Relaxed structures: AlCu

Films of AlCu with (010) faces were cut to different thicknesses. Each has the bulk's composition, and bare surfaces. The in-plane lattice was held at the bulk's, and all atoms relaxed.

The (010) surface of AlCu (P21/m), 4.1 Å film, relaxed in PBEsol (GPAW):
12
Lattice="6.7716 0.0056 0 -1.889 5.9173 0 0 0 15.7055" pbc="T T F"
Al 2.242 3.988 6.439
Al 4.766 4.816 6.424
Cu 0.353 5.637 6.62
Cu 4.664 2.424 6.663
Cu 4.602 0.119 7.853
Al 0.086 1.147 7.853
Al 2.629 1.788 7.853
Cu -0.089 3.539 7.853
Cu 4.664 2.424 9.042
Cu 0.353 5.637 9.086
Al 2.242 3.988 9.266
Al 4.766 4.816 9.282

The (010) surface of AlCu (P21/m), 5.4 Å film, relaxed in PBEsol (GPAW):
16
Lattice="6.7716 0.0056 0 -1.889 5.9173 0 0 0 17.0583" pbc="T T F"
Al 5.093 4.954 6.396
Al 2.589 3.921 6.45
Cu 4.752 2.542 6.688
Cu 0.7 5.593 6.848
Cu 4.955 0.171 7.584
Al 0.381 1.243 7.82
Cu -0.179 3.625 7.852
Al 2.972 1.718 8.044
Al 1.911 4.205 9.015
Cu 5.061 2.298 9.206
Al 4.502 4.68 9.238
Cu -0.073 5.751 9.474
Cu 4.183 0.33 10.211
Cu 0.13 3.381 10.37
Al 2.294 2.002 10.608
Al -0.211 0.969 10.662

The (010) surface of AlCu (P21/m), 6.8 Å film, relaxed in PBEsol (GPAW):
20
Lattice="6.7716 0.0056 0 -1.889 5.9173 0 0 0 18.4111" pbc="T T F"
Al 4.801 4.839 6.416
Al 2.162 3.94 6.5
Cu 4.798 2.442 6.743
Cu 0.375 5.7 6.725
Al 0.225 1.214 7.636
Cu 4.715 0.079 7.668
Al 2.848 1.818 7.906
Cu -0.196 3.639 7.861
Cu 5.125 2.082 9.206
Al 1.833 4.113 9.206
Al 4.474 4.637 9.206
Cu -0.078 5.839 9.206
Al 2.848 1.818 10.505
Cu -0.196 3.639 10.55
Cu 4.715 0.079 10.743
Al 0.225 1.214 10.775
Cu 4.798 2.442 11.668
Cu 0.375 5.7 11.686
Al 2.162 3.94 11.912
Al 4.801 4.839 11.995

The (010) surface of AlCu (P21/m), 8.1 Å film, relaxed in PBEsol (GPAW):
24
Lattice="6.7716 0.0056 0 -1.889 5.9173 0 0 0 19.7638" pbc="T T F"
Al 4.872 4.879 6.346
Al 2.272 3.972 6.462
Cu 4.823 2.478 6.718
Cu 0.454 5.73 6.768
Al 0.277 1.228 7.641
Cu 4.757 0.105 7.762
Al 2.905 1.865 7.942
Cu -0.164 3.666 7.858
Cu 5.153 2.164 9.22
Al 1.872 4.026 9.169
Al 4.578 4.669 9.15
Cu 0.125 5.882 9.292
Cu 4.757 0.04 10.472
Cu -0.27 3.759 10.544
Al 0.304 1.253 10.614
Al 3.01 1.896 10.595
Al 1.977 4.058 11.822
Cu 5.047 2.257 11.906
Cu 0.126 5.818 12.002
Al 4.605 4.694 12.123
Cu 4.428 0.193 12.996
Cu 0.06 3.445 13.046
Al 2.611 1.95 13.302
Al 0.01 1.044 13.418
